Relaxed structures: Ga3AlNAs3

In Ga3AlNAs3, every Al atom was replaced by B, In or Sb. Each began in the structure of Ga3AlNAs3, and the atoms and the lattice relaxed within its symmetry.

Ga3AlNAs3 (Amm2), relaxed in BEEF-vdW (VASP):
{"group": "Amm2", "cell": {"a": 3.896, "b": 7.775, "c": 10.989}, "sites": [["Al", "2b", 0.5, 0, 0.0002], ["As", "2a", 0, 0, 0.1273], ["As", "4e", 0.5, 0.2494, 0.8738], ["Ga", "2b", 0.5, 0, 0.523], ["Ga", "4d", 0, 0.2176, 0.7365], ["N", "2a", 0, 0, 0.629]]}

Ga3BNAs3 (Amm2), relaxed in BEEF-vdW (VASP):
{"group": "Amm2", "cell": {"a": 3.672, "b": 7.462, "c": 10.609}, "sites": [["As", "2a", 0, 0, 0.1074], ["As", "4e", 0.5, 0.2287, 0.8863], ["B", "2b", 0.5, 0, 0.9973], ["Ga", "2b", 0.5, 0, 0.5246], ["Ga", "4d", 0, 0.2203, 0.7359], ["N", "2a", 0, 0, 0.6262]]}

Ga3BNAs3 (Amm2), relaxed in HSE06 (our DFT code):
{"group": "Amm2", "cell": {"a": 3.615, "b": 7.351, "c": 10.417}, "sites": [["As", "2a", 0, 0, 0.1081], ["As", "4e", 0.5, 0.2288, 0.8862], ["B", "2b", 0.5, 0, 0.9984], ["Ga", "2b", 0.5, 0, 0.5245], ["Ga", "4d", 0, 0.2196, 0.7357], ["N", "2a", 0, 0, 0.6252]]}

Ga3InNAs3 (Amm2), unstable to distortion according to a learned potential, relaxed in BEEF-vdW (VASP):
{"group": "Amm2", "cell": {"a": 3.973, "b": 7.985, "c": 11.269}, "sites": [["As", "2a", 0, 0, 0.1426], ["As", "4e", 0.5, 0.2386, 0.3664], ["Ga", "2b", 0.5, 0, 0.5253], ["Ga", "4d", 0, 0.2118, 0.7362], ["In", "2b", 0.5, 0, 0.9979], ["N", "2a", 0, 0, 0.6291]]}

Ga3SbNAs3 (Amm2), unstable to distortion according to a learned potential, relaxed in PBEsol (our DFT code):
{"group": "Amm2", "cell": {"a": 3.847, "b": 7.768, "c": 11.217}, "sites": [["As", "2a", 0, 0, 0.1279], ["As", "4e", 0.5, 0.1868, 0.3613], ["Ga", "2b", 0.5, 0, 0.5609], ["Ga", "4d", 0, 0.2151, 0.739], ["N", "2a", 0, 0, 0.6436], ["Sb", "2b", 0.5, 0, 0.9671]]}

Ga3SbNAs3 (Amm2), unstable to distortion according to a learned potential, relaxed in BEEF-vdW (VASP):
{"group": "Amm2", "cell": {"a": 3.986, "b": 7.895, "c": 11.757}, "sites": [["As", "2a", 0, 0, 0.1315], ["As", "4e", 0.5, 0.2041, 0.3583], ["Ga", "2b", 0.5, 0, 0.5563], ["Ga", "4d", 0, 0.2091, 0.7381], ["N", "2a", 0, 0, 0.6427], ["Sb", "2b", 0.5, 0, 0.9768]]}

Ga3SbNAs3 (Amm2), unstable to distortion according to a learned potential, relaxed in HSE06 (our DFT code):
{"group": "Amm2", "cell": {"a": 3.875, "b": 7.774, "c": 11.326}, "sites": [["As", "2a", 0, 0, 0.127], ["As", "4e", 0.5, 0.1911, 0.3602], ["Ga", "2b", 0.5, 0, 0.5611], ["Ga", "4d", 0, 0.2141, 0.7388], ["N", "2a", 0, 0, 0.6444], ["Sb", "2b", 0.5, 0, 0.9695]]}

Ga3SbNAs3 (Amm2), held on the lattice of Ga3AlNAs3, relaxed in r2SCAN (our DFT code):
{"group": "Amm2", "cell": {"a": 3.823, "b": 7.641, "c": 10.781}, "sites": [["As", "2a", 0, 0, 0.1228], ["As", "4e", 0.5, 0.1816, 0.3634], ["Ga", "2b", 0.5, 0, 0.5647], ["Ga", "4d", 0, 0.2206, 0.7396], ["N", "2a", 0, 0, 0.6455], ["Sb", "2b", 0.5, 0, 0.9609]]}

Ga3SbNAs3 (Amm2), held on the lattice of Ga3AlNAs3, relaxed in PBEsol (our DFT code):
{"group": "Amm2", "cell": {"a": 3.81, "b": 7.641, "c": 10.764}, "sites": [["As", "2a", 0, 0, 0.1249], ["As", "4e", 0.5, 0.18, 0.363], ["Ga", "2b", 0.5, 0, 0.5649], ["Ga", "4d", 0, 0.2185, 0.7399], ["N", "2a", 0, 0, 0.6437], ["Sb", "2b", 0.5, 0, 0.9607]]}

Ga3SbNAs3 (Amm2), held on the lattice of Ga3AlNAs3, relaxed in BEEF-vdW (VASP):
{"group": "Amm2", "cell": {"a": 3.896, "b": 7.774, "c": 10.989}, "sites": [["As", "2a", 0, 0, 0.1247], ["As", "4e", 0.5, 0.1836, 0.3624], ["Ga", "2b", 0.5, 0, 0.5633], ["Ga", "4d", 0, 0.2182, 0.7397], ["N", "2a", 0, 0, 0.6445], ["Sb", "2b", 0.5, 0, 0.9634]]}

Ga3SbNAs3 (Amm2), held on the lattice of Ga3AlNAs3, relaxed in HSE06 (our DFT code):
{"group": "Amm2", "cell": {"a": 3.824, "b": 7.651, "c": 10.789}, "sites": [["As", "2a", 0, 0, 0.1235], ["As", "4e", 0.5, 0.1818, 0.3629], ["Ga", "2b", 0.5, 0, 0.5649], ["Ga", "4d", 0, 0.2189, 0.7397], ["N", "2a", 0, 0, 0.6447], ["Sb", "2b", 0.5, 0, 0.9618]]}
